Relaxed structures: MoTeO6

In MoTeO6, every Te atom was replaced by S or Se. Each began in the structure of MoTeO6, and the atoms and the lattice relaxed within its symmetry.

MoSeO6 (Pmn21), held on the lattice of MoTeO6, relaxed in rev-vdW-DF2 (VASP):
{"group": "Pmn2_1", "cell": {"a": 3.779, "b": 13.529, "c": 3.808}, "sites": [["Mo", "2a", 0, 0.1485, 0.4404], ["O", "2a", 0, 0.0242, 0.4645], ["O", "2a", 0, 0.1685, 0.9741], ["O", "2a", 0, 0.3294, 0.4959], ["O", "2a", 0, 0.5051, 0.0471], ["O", "2a", 0, 0.6681, 0.5024], ["O", "2a", 0, 0.8212, 0.9889], ["Se", "2a", 0, 0.6246, 0.0867]]}
